Relaxed structures: Cu2GeSe3

The Cu and Ge atoms of Cu2GeSe3 were arranged in different patterns on the sites that they share. All patterns used one cell of 12 atoms with 6 of these sites, and the atoms and the lattice relaxed.

Cu2GeSe3 (Imm2), relaxed in PBEsol (GPAW):
{"group": "Imm2", "cell": {"a": 3.983, "b": 11.679, "c": 5.494}, "sites": [["Cu", "4d", 0, 0.333, 0.9718], ["Ge", "2a", 0, 0, 0.0007], ["Se", "2b", 0, 0.5, 0.2245], ["Se", "4d", 0, 0.1715, 0.2379]]}
